Computed properties of Ti2ZnN (R-3m)

The starting structure is a calculated one from the Alexandria database (agm001927616).

VASP relaxed the cell in r2SCAN, with PBE PAW potentials (N, Ti_sv, Zn), a 520 eV cutoff, Gaussian smearing of 0.1 eV. That geometry also served for all-electron WC (FLEUR). A copy was also relaxed with PBEsol (VASP) and the machine-learned potential PET-MAD-S 1.6.

Computing times, on virtual CPUs of a shared AMD EPYC server
Method | k-points | One run
r2SCAN (VASP) | 15×15×15 | not given
r2SCAN (GPAW) | 15×15×15 | 23 min on 8 CPUs
PBEsol (VASP) | 15×15×15 | not given
WC (FLEUR) | 15×15×15 | not given
OFR2 (VASP) | 15×15×15 | not given
SCAN (VASP) | 15×15×15 | not given
PET-MAD-S 1.6 | n/a | under 1 s on 1 CPU
PBEsol+DMFT (w2dynamics) | 16×16×16 | not given
One run is the wall time to compute the 4-atom cell from scratch, at fixed geometry with those k-points, plus any analysis of its bands, orbitals and charges, which differs between methods. DMFT's k-points and times are for primitive cells, which can have fewer atoms, and one run covers its bands and all the iterations of its loop.

The Fermi velocity is from interpolated bands, which at times puts it 10 to 20% too low. The density of states is a broadened average over interpolated bands, and can be 20% or more from the value at the Fermi level itself. The k-mesh alone can make changes of about 3% in the density of states, so its trend here is hardly resolved.

Trigonal, R-3m (No. 166, hexagonal axes), with a = 2.998 Å, c = 19.981 Å
N 3b (0, 0, 1/2)
Ti 6c (0, 0, 0.2240)
Zn 3a (0, 0, 0)

Property | r2SCAN | PBEsol | PET-MAD-S 1.6 | WC
Formation energy (eV/atom) | −1.154 | −1.153 | −1.197 | n/a
Volume per atom (Å³) | 12.96 | 12.70 | 12.86 | n/a
Bulk modulus (GPa) | n/a | n/a | 142 | n/a
Density of states at E_F (states/eV per atom) | 0.60 | 0.69 | n/a | 0.70
Mean Fermi velocity (10⁵ m/s) | 3.1 | 2.8 | n/a | 2.8

It has no band gap in r2SCAN, and the states at the Fermi level are mainly Ti d. Dynamical mean-field theory (PBEsol+DMFT in w2dynamics; U = 4.6 eV and J = 0.57 eV on Ti d; a static U of 6 eV on N p) describes the paramagnet at 600 K. Such results depend on U and J, and some true Mott insulators stay metals. The paramagnet is a Fermi liquid. It has a mass enhancement of 1.2 and no large unscreened d moment.

At 0 K, PET-MAD-S 1.6 finds no imaginary vibration in a supercell of 16 atoms.